Relaxed structures from a DFT study of interstitial B in BeO (P63mc)

They can include metastable forms and reference structures, such as a clean host or a free molecule. Learned potentials proposed many of the starting structures, and made any amorphous part.

A periodic cell (BBe52O52, charge +1), relaxed in HSE06:
105
Lattice="6.7271 6.991 0 -2.6908 9.3213 0 4.0363 2.3303 8.741" pbc="T T T"
Be -0.028 1.547 0.005
Be 1.313 3.889 0
Be -0.026 6.223 -0.001
Be 2.669 6.226 0.008
Be 5.35 10.864 0.004
O 1.326 3.881 1.647
O 4.018 3.892 1.647
O 4.019 8.543 1.643
O -1.304 8.569 1.556
O 1.346 8.554 1.632
O -0.014 10.885 1.636
O 2.666 10.874 1.636
O 5.366 10.852 1.645
O 4.023 13.144 1.557
O -0.025 6.218 1.65
O 2.673 6.223 1.65
O 5.392 6.195 1.669
O 6.711 8.524 1.656
Be 4.104 14.71 1.798
Be -1.349 10.102 2.148
Be 2.666 12.422 2.144
Be 2.671 3.11 2.177
Be 1.324 5.432 2.173
Be 3.995 5.439 2.193
Be 0.03 7.771 2.156
Be 2.679 7.774 2.179
Be 5.354 7.783 2.194
Be 1.328 10.104 2.169
Be 4.012 10.098 2.173
Be 6.716 10.08 2.179
Be 5.382 12.386 2.157
O 4.59 14.433 3.507
O 2.675 3.107 3.831
O 1.298 5.417 3.824
O 3.876 5.458 3.849
O 8.065 7.741 3.819
O 0.115 7.771 3.833
O 2.684 7.783 3.839
O 1.326 10.113 3.83
O 3.991 10.134 3.83
O 6.73 10.054 3.832
O 5.418 12.307 3.829
O 2.682 12.453 3.816
O 5.284 7.876 3.851
B 3.611 14.986 3.969
Be 1.323 3.869 4.366
Be 3.99 3.912 4.379
Be 2.573 6.223 4.373
Be 6.694 8.53 4.384
Be 1.391 8.565 4.376
Be 3.971 8.624 4.376
Be 5.398 10.801 4.37
Be -0.008 10.902 4.364
Be 2.647 10.882 4.362
Be 4.087 12.911 4.411
Be 6.727 13.175 4.363
Be 5.652 15.616 4.412
Be 4.954 6.448 4.575
O 4.001 3.902 6.021
O 2.632 6.225 6.024
O 6.695 8.538 6.029
O 9.389 8.547 6.015
O 1.32 8.56 6.027
O 3.994 8.57 6.025
O 2.66 10.897 6.013
O 5.361 10.87 6.017
O 8.046 10.875 6.017
O 4.014 13.212 5.984
O 6.694 13.205 6.006
O 5.354 15.537 5.987
O 5.252 6.277 6.152
Be 1.319 10.11 6.55
Be 4.011 10.112 6.548
Be 2.648 12.448 6.545
Be 2.659 3.112 6.551
Be 3.954 5.438 6.615
Be 2.663 7.774 6.557
Be 5.334 7.819 6.619
Be 8.04 7.782 6.557
Be 6.708 10.098 6.557
Be 5.371 12.423 6.559
Be 8.034 12.425 6.557
Be 6.706 14.746 6.551
Be 3.972 14.786 6.551
O 3.993 5.424 8.237
O 6.702 5.447 8.189
O 2.679 7.756 8.19
O 5.358 7.79 8.241
O 8.051 7.768 8.202
O 4.027 10.101 8.183
O 6.711 10.101 8.2
O 9.394 10.093 8.203
O 5.355 12.431 8.193
O 8.042 12.425 8.201
O 2.671 12.451 8.178
O 6.69 14.75 8.179
O 8.054 17.091 8.213
Be 9.382 8.553 8.714
Be 2.712 10.904 8.67
Be 5.37 10.878 8.726
Be 8.048 10.876 8.737
Be 4.017 13.217 8.726
Be 6.7 13.199 8.729
Be 5.354 15.539 8.732
Be 8.051 15.49 8.67

A periodic cell (BBe52O52, net moment 1 μB), relaxed in HSE06:
105
Lattice="6.7271 6.991 0 -2.6908 9.3213 0 4.0363 2.3303 8.741" pbc="T T T"
Be 2.709 10.875 0.003
Be 1.346 13.201 0.002
Be 4.034 13.222 0
B 7.018 8.382 1.397
O -1.275 8.444 1.643
O 1.328 8.527 1.646
O 3.89 8.528 1.64
O 0.134 10.855 1.644
O 5.329 11.012 1.644
O 4.008 13.257 1.65
O 1.312 3.849 1.669
O 4.027 3.885 1.653
O 0.021 6.189 1.651
O 2.682 6.191 1.652
O 5.366 6.264 1.668
O 2.722 10.887 1.651
Be 2.692 3.076 2.19
Be 1.355 5.424 2.189
Be 4.025 5.419 2.188
Be 0.032 7.71 2.191
Be 2.622 7.749 2.186
O 6.118 8.894 2.15
Be -1.052 9.931 2.236
Be 1.423 10.084 2.182
Be 4.044 10.106 2.179
Be 2.691 12.438 2.18
Be 5.348 12.505 2.181
Be 4.04 14.796 2.189
Be 5.098 7.726 2.344
Be 6.626 10.361 2.346
O 2.691 3.096 3.84
O 1.354 5.443 3.838
O 4.03 5.419 3.838
O 0.004 7.759 3.846
O 2.672 7.762 3.844
O 1.361 10.083 3.83
O 4.055 10.088 3.835
O 2.698 12.425 3.83
O 5.38 12.451 3.836
O 4.035 14.773 3.834
O 8.104 7.746 3.854
O 5.299 7.71 3.951
O 6.736 10.195 3.953
Be 6.713 8.55 4.346
Be 2.702 10.858 4.348
Be 1.366 3.909 4.409
Be 4.037 3.87 4.359
Be 2.688 6.216 4.37
Be 5.372 6.182 4.407
Be 1.341 8.538 4.381
Be 4.003 8.543 4.422
Be 0.014 10.866 4.378
Be 5.365 10.907 4.418
Be 4.046 13.222 4.352
Be 6.733 13.206 4.38
Be 5.384 15.525 4.392
O 4.047 3.874 6.01
O 2.69 6.22 6.011
O 5.394 6.195 6.035
O 1.343 8.543 6.028
O 4.029 8.542 6.048
O 6.73 8.539 6.016
O 9.424 8.533 6.012
O 2.699 10.843 5.977
O 5.371 10.881 6.044
O 8.083 10.887 6.035
O 4.07 13.214 5.981
O 6.741 13.203 6.026
O 5.386 15.529 6.035
Be 2.677 3.091 6.518
Be 4.036 5.455 6.52
Be 1.352 10.097 6.549
Be 6.728 10.093 6.549
Be 2.751 12.394 6.455
Be 2.686 7.77 6.566
Be 5.388 7.757 6.556
Be 8.074 7.764 6.554
Be 4.037 10.09 6.565
Be 5.398 12.43 6.56
Be 8.083 12.431 6.568
Be 4.044 14.747 6.561
Be 6.732 14.756 6.564
O 2.811 12.36 8.033
O 4.034 5.458 8.141
O 9.399 10.082 8.139
O 6.731 5.42 8.214
O 5.39 7.746 8.211
O 2.687 7.778 8.204
O 8.08 7.762 8.21
O 4.054 10.073 8.201
O 6.726 10.079 8.193
O 5.419 12.419 8.201
O 8.086 12.425 8.216
O 6.733 14.76 8.213
O 8.078 17.103 8.204
Be 4.119 3.833 8.377
Be 5.37 6.185 8.735
Be 4.046 8.531 8.736
Be 6.729 8.531 8.735
Be 9.423 8.566 8.735
Be 2.721 10.866 8.716
Be 5.391 10.861 8.73
Be 8.064 10.863 8.73
Be 4.065 13.178 8.719
Be 9.422 13.219 8.738

A periodic cell (BBe52O52, charge -1), relaxed in HSE06:
105
Lattice="6.7271 6.991 0 -2.6908 9.3213 0 4.0363 2.3303 8.741" pbc="T T T"
Be 1.239 12.998 0.148
Be 2.423 6.285 0.156
O 3.512 5.176 0.304
O 1.347 3.933 1.638
O -0.061 6.242 1.629
O 5.42 6.27 1.641
O -1.348 8.568 1.632
O 1.32 8.606 1.627
O 4.028 8.565 1.631
O 6.732 8.592 1.629
O -0.028 10.876 1.627
O 2.713 10.861 1.629
O 5.374 10.902 1.623
O 4.011 13.22 1.633
O 2.491 6.378 1.794
O 1.363 13.009 1.783
Be 3.974 5.437 1.916
Be 2.659 3.094 2.215
Be 1.273 5.481 2.233
Be -0.01 7.796 2.156
Be 5.37 7.789 2.159
Be 2.65 7.859 2.229
Be -1.362 10.114 2.155
Be 1.337 10.132 2.155
Be 4.046 10.105 2.163
Be 6.726 10.141 2.153
Be 2.715 12.39 2.224
Be 5.351 12.456 2.165
Be 4.013 14.777 2.159
O 2.652 3.138 3.826
O 4.01 5.46 3.789
O 0.004 7.784 3.792
O 5.352 7.792 3.792
O 8.055 7.786 3.789
O 1.35 10.123 3.789
O 4.04 10.123 3.817
O 6.712 10.14 3.79
O 5.369 12.454 3.82
O 4.011 14.764 3.791
O 1.305 5.455 3.863
O 2.674 7.829 3.862
O 2.705 12.431 3.853
Be 4.025 3.925 4.323
Be 2.688 6.236 4.33
Be 5.345 6.227 4.309
Be 6.687 8.58 4.286
Be 0.01 10.911 4.307
Be 5.362 15.53 4.285
Be 1.324 3.903 4.371
Be 1.324 8.583 4.363
Be 4.026 8.576 4.362
Be 2.69 10.891 4.363
Be 5.377 10.902 4.353
Be 4.028 13.226 4.359
Be 6.708 13.235 4.37
O 2.746 1.613 5.878
O 6.652 8.599 5.88
O 5.359 15.494 5.878
O 4.045 3.926 5.984
O 2.678 6.242 6
O 5.374 6.247 5.982
O 1.312 8.578 6.008
O 4.01 8.577 6.002
O 2.701 10.898 5.996
O 5.383 10.903 6.004
O 8.061 10.889 6.016
O 4.034 13.221 5.998
O 6.718 13.235 6.015
Be 8.02 7.768 6.294
Be 2.704 3.121 6.526
Be 4.036 5.475 6.522
Be 2.661 7.798 6.529
Be 5.374 7.803 6.516
Be 1.327 10.143 6.535
Be 4.037 10.126 6.537
Be 6.728 10.085 6.532
Be 8.066 12.449 6.535
Be 2.686 12.455 6.519
Be 5.379 12.453 6.535
Be 4.033 14.788 6.513
Be 6.679 14.81 6.531
B 8.315 7.945 7.992
O 6.681 5.379 8.168
O 4.053 5.515 8.181
O 2.636 7.792 8.18
O 5.272 7.819 8.169
O 1.502 10.132 8.178
O 4.077 10.13 8.191
O 6.733 10.086 8.203
O 9.515 10.269 8.174
O 2.7 12.447 8.179
O 5.389 12.448 8.188
O 8.064 12.452 8.184
O 6.674 14.8 8.201
Be 4.082 3.984 8.717
Be 5.396 6.274 8.719
Be 3.96 8.572 8.711
Be 9.671 8.726 8.72
Be 2.755 10.906 8.724
Be 5.399 10.909 8.725
Be 8.102 10.876 8.718
Be 4.015 13.191 8.713
Be 6.738 13.22 8.723
Be 9.409 13.237 8.71
Be 8.034 15.595 8.721

A periodic cell (BBe52O52, charge -2, net moment 1 μB), relaxed in HSE06:
105
Lattice="6.7271 6.991 0 -2.6908 9.3213 0 4.0363 2.3303 8.741" pbc="T T T"
Be 0.016 6.177 0.028
Be 2.721 6.218 0.004
Be 1.395 8.517 0.023
Be 2.735 10.844 0.022
Be 1.367 13.173 0.024
Be 4.077 13.16 0.023
Be 4.241 8.545 0.114
Be 5.482 10.655 0.128
O 5.733 9.094 0.777
O -1.308 8.462 1.629
O 0.09 10.85 1.634
O 4.029 3.849 1.677
O 1.352 3.921 1.672
O 0.011 6.217 1.693
O 2.681 6.196 1.689
O 5.324 6.18 1.664
O 1.318 8.528 1.68
B 6.641 8.597 1.743
O 2.721 10.864 1.68
O 4.013 13.236 1.677
O 3.871 8.505 1.81
O 5.343 11.03 1.804
Be -1.271 10.036 2.051
Be 2.664 3.07 2.186
Be 1.353 5.444 2.208
Be 4.01 5.397 2.199
Be 0.002 7.749 2.207
Be 1.383 10.078 2.196
Be 2.697 12.416 2.199
Be 5.358 12.511 2.25
Be 4.021 14.794 2.18
Be 2.61 7.737 2.252
Be 5.157 7.679 2.343
Be 4.055 10.088 2.262
Be 6.695 10.324 2.365
Be 6.661 8.582 3.638
O 2.678 3.085 3.839
O 8.093 7.735 3.779
O 1.36 10.077 3.843
O 2.7 12.414 3.85
O 4.03 14.768 3.835
O 1.348 5.444 3.866
O 4.025 5.408 3.853
O 2.647 7.746 3.905
O 5.27 7.707 3.939
O -0.005 7.765 3.866
O 4.043 10.092 3.911
O 5.375 12.472 3.903
O 6.724 10.218 3.961
Be -0.029 10.834 4.343
Be 1.355 3.893 4.432
Be 4.031 3.857 4.363
Be 2.684 6.203 4.403
Be 5.385 6.198 4.405
Be 1.332 8.53 4.412
Be 2.691 10.855 4.389
Be 4.038 13.225 4.388
Be 6.732 13.213 4.413
Be 5.369 15.558 4.374
Be 4.004 8.531 4.451
Be 5.374 10.899 4.458
O 4.06 3.855 5.989
O 2.707 6.201 6.029
O 5.438 6.208 6.004
O 2.697 10.842 6.022
O 8.101 10.875 6.043
O 4.058 13.203 6.022
O 5.398 15.514 6.03
O 6.738 17.795 5.963
O 1.356 8.516 6.056
O 4.035 8.531 6.08
O 5.383 10.876 6.086
O 6.747 13.195 6.052
O 6.749 8.546 6.181
Be 2.694 3.03 6.488
Be 4.09 5.449 6.501
Be 2.722 12.398 6.519
Be 2.712 7.731 6.628
Be 5.44 7.781 6.573
Be 8.052 7.764 6.56
Be 1.347 10.068 6.563
Be 4.053 10.077 6.597
Be 6.766 10.058 6.612
Be 5.403 12.417 6.591
Be 8.103 12.408 6.598
Be 6.738 14.745 6.585
Be 4.059 14.753 6.568
O 4.206 5.514 8.041
O 9.428 9.88 8.028
O 2.779 12.363 8.117
O 6.773 5.414 8.217
O 8.09 7.7 8.241
O 5.412 7.772 8.249
O 4.071 10.067 8.229
O 5.42 12.411 8.228
O 8.085 12.42 8.213
O 6.75 14.731 8.235
O 8.103 17.032 8.211
O 2.72 7.732 8.257
O 6.778 10.102 8.274
Be 4.08 3.835 8.57
Be 5.424 6.219 8.732
Be 9.43 8.48 8.724
Be 2.715 10.839 8.73
Be 4.063 13.18 8.736

A periodic cell (BBe52O52, charge -3), relaxed in HSE06:
105
Lattice="6.7271 6.991 0 -2.6908 9.3213 0 4.0363 2.3303 8.741" pbc="T T T"
Be 1.402 3.903 0.006
Be 0.018 6.184 0.028
Be 2.721 6.225 0.005
Be 1.397 8.52 0.023
Be 0.024 10.85 -0.001
Be 2.736 10.845 0.02
Be 1.368 13.166 0.03
Be 4.083 13.157 0.027
Be 4.277 8.547 0.135
Be 5.497 10.623 0.147
O 5.634 9.149 0.713
O -1.315 8.467 1.621
O 0.089 10.843 1.629
O 1.406 3.981 1.671
O 5.295 6.1 1.663
O 0.017 6.236 1.694
O 2.686 6.204 1.691
O 1.32 8.531 1.679
B 6.569 8.626 1.738
O 2.737 10.853 1.679
O 1.339 13.144 1.681
O 4.022 13.23 1.679
O 3.876 8.47 1.828
O 5.381 11.046 1.813
Be -1.357 10.085 2.017
Be 2.652 3.06 2.183
Be 3.996 5.37 2.204
Be 1.361 5.467 2.212
Be -0.005 7.769 2.202
Be 1.384 10.078 2.19
Be 4.11 10.056 2.245
Be 2.707 12.404 2.196
Be 4.013 14.8 2.174
Be 5.221 7.617 2.324
Be 2.617 7.733 2.258
Be 6.78 10.292 2.331
Be 5.372 12.512 2.25
Be 6.642 8.582 3.557
O 2.677 3.083 3.844
O 8.079 7.741 3.769
O 1.36 10.078 3.842
O 4.026 14.764 3.836
O 4.015 5.397 3.863
O 1.347 5.453 3.874
O 2.638 7.745 3.914
O -0.012 7.772 3.864
O 4.05 10.089 3.906
O 2.701 12.411 3.851
O 5.375 12.481 3.905
O 5.256 7.689 3.954
O 6.732 10.228 3.963
Be -0.045 10.834 4.333
Be 1.348 3.891 4.436
Be 4.027 3.851 4.37
Be 2.684 6.203 4.412
Be 5.38 6.197 4.409
Be 1.327 8.533 4.409
Be 4.01 8.523 4.44
Be 2.697 10.85 4.382
Be 5.388 10.896 4.442
Be 4.038 13.225 4.388
Be 6.729 13.219 4.411
Be 5.358 15.571 4.361
O 4.058 3.853 5.996
O 2.713 6.203 6.036
O 5.44 6.204 6.009
O 2.694 10.84 6.019
O 8.105 10.876 6.049
O 4.053 13.203 6.023
O 6.738 13.203 6.046
O 5.394 15.517 6.025
O 6.735 17.792 5.957
O 1.352 8.518 6.053
O 4.034 8.534 6.079
O 5.382 10.88 6.082
O 6.751 8.547 6.194
Be 2.694 3.026 6.513
Be 4.096 5.447 6.525
Be 2.714 12.399 6.526
Be 2.714 7.736 6.631
Be 5.44 7.784 6.572
Be 8.05 7.766 6.565
Be 1.342 10.07 6.565
Be 4.054 10.079 6.594
Be 6.767 10.059 6.617
Be 5.4 12.417 6.589
Be 8.098 12.414 6.598
Be 6.734 14.75 6.585
Be 4.058 14.754 6.571
O 9.414 9.844 8.04
O 4.237 5.535 8.054
O 2.786 12.359 8.116
O 6.78 5.413 8.215
O 8.08 7.687 8.242
O 2.724 7.754 8.249
O 5.414 7.784 8.247
O 4.07 10.073 8.226
O 5.416 12.414 8.224
O 8.057 12.446 8.185
O 6.75 14.736 8.233
O 8.103 17.026 8.21
O 6.764 10.102 8.27
Be 4.116 3.838 8.681
Be 9.424 8.463 8.739
Be 2.71 10.842 8.732

A periodic cell (BBe52O52, charge +3), relaxed in DD-RSH-CAM:
105
Lattice="6.7271 6.991 0 -2.6908 9.3213 0 4.0363 2.3303 8.741" pbc="T T T"
Be -0.015 1.574 0.03
Be 1.31 3.892 0.042
Be -0.027 6.218 0.041
Be 2.62 6.246 0.043
Be 5.387 6.252 0.036
Be -1.342 8.559 0.05
Be 1.328 8.552 0.029
Be 4.022 8.558 0.046
Be -0.014 10.879 0.025
Be 5.362 10.873 0.047
Be 1.322 13.171 0.043
Be 2.679 10.847 0.067
Be 4.03 13.19 0.069
O 1.316 3.901 1.679
O 4.02 3.904 1.66
O -0.025 6.229 1.693
O 2.673 6.213 1.665
O 5.346 6.221 1.654
O -1.369 8.548 1.715
O 1.333 8.545 1.698
O 4.031 8.551 1.683
O 6.707 8.553 1.678
O -0.014 10.893 1.694
O 2.666 10.867 1.705
O 5.362 10.883 1.695
O 4.014 13.194 1.686
Be -1.375 10.126 2.126
Be 2.666 3.163 2.167
Be 1.318 5.448 2.217
Be 4.011 5.446 2.212
Be -0.006 7.765 2.151
Be 2.71 7.758 2.181
Be 5.365 7.778 2.209
Be 1.333 10.098 2.161
Be 4.025 10.102 2.23
Be 6.702 10.111 2.215
Be 2.669 12.423 2.221
Be 5.363 12.425 2.231
Be 3.966 14.731 2.164
O 2.667 3.161 3.838
O 2.721 7.75 3.846
O 8.072 7.767 3.847
O 3.971 14.741 3.831
O 4.017 5.441 3.866
O 1.314 5.464 3.878
O -0.029 7.835 3.921
O 5.392 7.773 3.882
O 1.276 10.084 3.914
O 4.011 10.099 3.888
O 6.716 10.09 3.888
O 2.661 12.419 3.877
O 5.365 12.438 3.887
Be 5.263 15.509 4.027
Be -0.036 10.986 4.109
Be 1.444 8.49 4.23
Be 1.309 3.916 4.399
Be 4.03 3.903 4.399
Be 2.68 6.197 4.4
Be 5.338 6.22 4.398
Be 4.052 8.553 4.402
Be 6.713 8.553 4.378
Be 2.691 10.89 4.424
Be 5.364 10.875 4.41
Be 4.009 13.185 4.401
Be 6.697 13.19 4.428
Be 6.712 16.283 5.393
O 1.245 8.595 6.031
O 4.006 3.871 6.055
O 2.67 6.227 6.056
O 5.367 6.211 6.057
O 9.287 8.406 6.092
O 4.033 8.541 6.062
O 6.819 8.483 6.119
O 2.672 10.879 6.079
O 5.378 10.862 6.068
O 8.062 10.88 6.059
O 4.023 13.224 6.059
O 6.7 13.213 6.078
O 5.421 15.705 6.122
Be 2.666 3.203 6.618
Be 4.011 5.437 6.596
Be 2.744 7.73 6.613
Be 5.343 7.736 6.621
Be 4.046 10.096 6.609
Be 6.727 10.145 6.624
Be 2.674 12.441 6.605
Be 5.354 12.418 6.607
Be 8.063 12.432 6.607
Be 3.942 14.727 6.617
B 7.989 7.808 6.678
Be 1.447 10.125 6.716
Be 6.741 14.642 6.726
O 8.036 7.784 8.132
O 4.016 5.444 8.235
O 6.712 5.446 8.23
O 2.665 7.775 8.228
O 5.356 7.773 8.241
O 6.71 10.106 8.248
O 9.403 10.1 8.223
O 8.056 12.431 8.247
O 4.018 10.102 8.256
O 2.677 12.434 8.252
O 5.363 12.431 8.253
O 6.713 14.747 8.276
O 8.064 17.095 8.275

A periodic cell (BBe52O52, charge +2, net moment 1 μB), relaxed in DD-RSH-CAM:
105
Lattice="6.7271 6.991 0 -2.6908 9.3213 0 4.0363 2.3303 8.741" pbc="T T T"
B 6.72 6.991 1.278
O 1.341 3.873 1.662
O 4.047 3.905 1.663
O -0.007 6.222 1.659
O 2.703 6.217 1.66
O 5.523 6.3 1.714
O 6.725 8.377 1.707
O 1.324 8.542 1.664
O -1.494 8.63 1.702
O 4.021 8.551 1.665
O 0.013 10.886 1.666
O 2.692 10.875 1.661
O 5.393 10.856 1.661
O 4.04 13.189 1.666
Be 2.704 3.12 2.198
Be 1.346 5.439 2.193
Be 3.932 5.384 2.238
Be 0.106 7.7 2.239
Be 2.677 7.773 2.2
Be 1.368 10.102 2.198
Be 4.022 10.114 2.2
Be 6.729 10.221 2.239
Be 2.686 12.407 2.198
Be 5.387 12.41 2.198
Be 5.226 7.86 2.361
Be -1.193 10.186 2.353
Be 4.035 14.582 2.355
O 2.697 3.112 3.839
O 1.345 5.441 3.831
O 4.042 5.444 3.833
O -0.007 7.765 3.83
O 2.687 7.769 3.84
O 1.348 10.097 3.841
O 4.036 10.096 3.842
O 6.726 10.093 3.831
O 2.696 12.427 3.841
O 5.385 12.419 3.838
O 5.362 7.781 3.904
O 8.091 7.778 3.896
O 4.039 14.739 3.896
Be 1.348 3.894 4.374
Be 4.044 3.883 4.372
Be 2.68 6.222 4.385
Be 5.371 6.21 4.423
Be 1.348 8.541 4.379
Be 4.005 8.561 4.424
Be 6.726 8.562 4.423
Be 0.029 10.89 4.405
Be 2.695 10.873 4.369
Be 5.372 10.874 4.389
Be 4.047 13.174 4.412
Be 6.724 13.192 4.388
Be 5.396 15.526 4.421
O 4.039 3.894 6.008
O 2.691 6.212 6.023
O 5.382 6.216 6.042
O 1.344 8.525 6.006
O 4.029 8.545 6.045
O 6.725 8.549 6.041
O 9.421 8.549 6.024
O 2.697 10.872 6.011
O 5.381 10.873 6.027
O 8.057 10.884 6
O 4.053 13.207 6.023
O 6.728 13.204 6.024
O 5.386 15.537 6.039
Be 2.668 3.129 6.488
Be 4.034 5.45 6.545
Be 8.065 7.766 6.55
Be 1.352 10.068 6.489
Be 4.045 10.095 6.545
Be 2.713 12.439 6.491
Be 2.688 7.759 6.563
Be 5.378 7.771 6.578
Be 6.722 10.106 6.563
Be 5.391 12.426 6.562
Be 8.069 12.432 6.554
Be 6.73 14.749 6.562
Be 4.043 14.76 6.569
O 9.375 10.127 8.123
O 2.732 12.452 8.127
O 8.076 17.037 8.125
O 4.039 5.422 8.212
O 6.739 5.445 8.222
O 2.692 7.752 8.218
O 5.382 7.769 8.227
O 8.087 7.779 8.213
O 4.022 10.105 8.213
O 6.715 10.105 8.218
O 5.387 12.429 8.216
O 8.069 12.43 8.211
O 6.73 14.753 8.216
Be 4.036 3.861 8.52
Be 9.443 8.56 8.511
Be 2.67 10.886 8.523
Be 5.389 6.212 8.735
Be 4.028 8.54 8.734
Be 6.727 8.555 8.734
Be 5.373 10.883 8.736
Be 8.049 10.89 8.716
Be 4.06 13.218 8.716
Be 6.728 13.204 8.74
Be 9.414 13.193 8.734
Be 5.396 15.539 8.735
Be 8.074 15.507 8.718

A periodic cell (BBe52O52, charge +1), relaxed in DD-RSH-CAM:
105
Lattice="6.7271 6.991 0 -2.6908 9.3213 0 4.0363 2.3303 8.741" pbc="T T T"
Be -0.029 1.548 0.005
Be 1.313 3.889 0
Be 2.668 6.227 0.008
Be 5.351 10.864 0.003
O 1.327 3.881 1.648
O 4.017 3.892 1.647
O -0.024 6.218 1.649
O 2.672 6.222 1.65
O 4.017 8.543 1.644
O -1.307 8.565 1.554
O 1.345 8.554 1.632
O -0.015 10.884 1.635
O 2.666 10.875 1.636
O 5.365 10.854 1.645
O 4.025 13.147 1.555
O 5.394 6.194 1.666
O 6.711 8.525 1.657
Be 4.105 14.709 1.795
Be -1.349 10.1 2.146
Be 2.667 12.422 2.142
Be 2.671 3.109 2.177
Be 1.323 5.432 2.174
Be 3.993 5.44 2.193
Be 0.03 7.77 2.154
Be 2.678 7.774 2.179
Be 5.352 7.785 2.193
Be 1.328 10.104 2.169
Be 4.011 10.099 2.173
Be 6.716 10.081 2.178
Be 5.384 12.386 2.156
O 4.586 14.436 3.512
O 2.675 3.108 3.832
O 1.296 5.418 3.826
O 8.068 7.741 3.82
O 0.113 7.774 3.835
O 2.682 7.784 3.841
O 1.326 10.113 3.831
O 3.992 10.134 3.831
O 6.728 10.055 3.832
O 5.415 12.306 3.831
O 2.686 12.449 3.818
O 3.872 5.462 3.853
O 5.278 7.877 3.854
B 3.616 14.984 3.964
Be 1.321 3.869 4.367
Be 3.988 3.914 4.381
Be 2.571 6.221 4.372
Be 6.691 8.534 4.386
Be 1.391 8.562 4.374
Be 3.97 8.627 4.375
Be 5.398 10.803 4.369
Be -0.006 10.905 4.363
Be 2.647 10.879 4.362
Be 4.089 12.903 4.413
Be 6.728 13.174 4.364
Be 5.661 15.619 4.413
Be 4.951 6.449 4.575
O 4.001 3.902 6.023
O 2.633 6.224 6.025
O 6.695 8.539 6.031
O 9.391 8.548 6.015
O 1.321 8.559 6.026
O 3.993 8.57 6.025
O 2.66 10.896 6.013
O 5.361 10.869 6.017
O 8.046 10.875 6.019
O 4.015 13.208 5.984
O 6.695 13.204 6.007
O 5.359 15.538 5.987
O 5.249 6.279 6.149
Be 1.32 10.108 6.547
Be 4.012 10.11 6.548
Be 2.647 12.446 6.545
Be 2.659 3.112 6.55
Be 3.956 5.441 6.616
Be 2.663 7.774 6.557
Be 5.332 7.817 6.619
Be 8.041 7.784 6.555
Be 6.708 10.098 6.558
Be 5.374 12.421 6.561
Be 8.035 12.426 6.558
Be 6.709 14.744 6.553
Be 3.974 14.785 6.554
O 3.992 5.424 8.237
O 6.702 5.447 8.189
O 2.677 7.756 8.19
O 5.358 7.79 8.241
O 8.051 7.769 8.2
O 4.026 10.102 8.183
O 6.711 10.101 8.201
O 9.394 10.093 8.201
O 2.67 12.449 8.178
O 5.357 12.431 8.194
O 8.042 12.424 8.202
O 6.692 14.751 8.179
O 8.054 17.091 8.211
Be 4.01 8.552 8.738
Be 9.383 8.553 8.71
Be 2.712 10.903 8.67
Be 5.37 10.877 8.725
Be 8.049 10.875 8.738
Be 4.016 13.216 8.724
Be 6.702 13.199 8.728
Be 5.356 15.54 8.731
Be 8.052 15.491 8.671

A periodic cell (BBe52O52, net moment 1 μB), relaxed in DD-RSH-CAM:
105
Lattice="6.7271 6.991 0 -2.6908 9.3213 0 4.0363 2.3303 8.741" pbc="T T T"
Be 2.709 10.874 0.002
Be 1.346 13.201 0.002
Be 4.034 13.222 0
B 7.007 8.387 1.404
O -1.268 8.443 1.647
O 1.33 8.527 1.648
O 3.892 8.526 1.644
O 0.137 10.851 1.647
O 5.33 11.011 1.647
O 1.308 3.852 1.671
O 4.027 3.885 1.654
O 0.021 6.189 1.651
O 2.68 6.191 1.653
O 5.364 6.264 1.67
O 2.723 10.887 1.651
O 4.009 13.255 1.651
Be 2.692 3.075 2.191
Be 1.355 5.426 2.19
Be 4.022 5.419 2.189
Be 0.033 7.707 2.189
Be 2.623 7.75 2.184
O 6.119 8.894 2.154
Be -1.047 9.927 2.237
Be 1.425 10.085 2.181
Be 4.041 10.107 2.181
Be 2.692 12.438 2.18
Be 5.348 12.501 2.18
Be 4.042 14.793 2.189
Be 5.099 7.732 2.346
Be 6.622 10.357 2.349
O 2.692 3.095 3.841
O 1.353 5.443 3.839
O 4.029 5.418 3.84
O 0.005 7.759 3.846
O 2.672 7.762 3.845
O 1.362 10.083 3.831
O 4.054 10.09 3.838
O 2.698 12.425 3.83
O 5.38 12.452 3.837
O 4.036 14.772 3.836
O 8.111 7.742 3.855
O 5.297 7.711 3.95
O 6.734 10.196 3.951
Be 6.716 8.548 4.348
Be 1.362 3.908 4.406
Be 4.038 3.87 4.359
Be 2.687 6.216 4.369
Be 5.372 6.186 4.405
Be 1.342 8.537 4.381
Be 4.004 8.541 4.423
Be 0.016 10.866 4.38
Be 2.701 10.858 4.35
Be 5.366 10.907 4.42
Be 4.047 13.221 4.354
Be 6.732 13.207 4.379
Be 5.385 15.524 4.393
O 4.046 3.875 6.011
O 2.689 6.22 6.009
O 5.394 6.196 6.031
O 1.344 8.543 6.028
O 4.029 8.542 6.048
O 6.729 8.54 6.017
O 9.425 8.532 6.013
O 2.7 10.844 5.978
O 5.371 10.88 6.044
O 8.082 10.887 6.032
O 4.069 13.212 5.983
O 6.74 13.203 6.026
O 5.386 15.527 6.037
Be 2.675 3.09 6.515
Be 4.036 5.458 6.516
Be 1.353 10.096 6.548
Be 6.729 10.093 6.55
Be 2.752 12.393 6.458
Be 2.687 7.77 6.566
Be 5.387 7.757 6.556
Be 8.074 7.763 6.553
Be 4.038 10.089 6.565
Be 5.398 12.429 6.559
Be 8.083 12.431 6.566
Be 4.043 14.747 6.559
Be 6.733 14.756 6.564
O 2.807 12.362 8.032
O 4.034 5.459 8.134
O 9.399 10.081 8.132
O 6.731 5.42 8.214
O 5.39 7.747 8.211
O 2.687 7.778 8.204
O 8.08 7.762 8.21
O 4.055 10.074 8.201
O 6.726 10.08 8.194
O 5.418 12.42 8.201
O 8.086 12.426 8.215
O 6.732 14.76 8.213
O 8.079 17.103 8.205
Be 4.116 3.835 8.37
Be 5.368 6.186 8.732
Be 4.046 8.531 8.734
Be 6.729 8.531 8.734
Be 9.422 8.567 8.733
Be 2.722 10.864 8.714
Be 5.392 10.861 8.73
Be 8.063 10.863 8.73
Be 4.067 13.178 8.717
Be 9.42 13.219 8.736
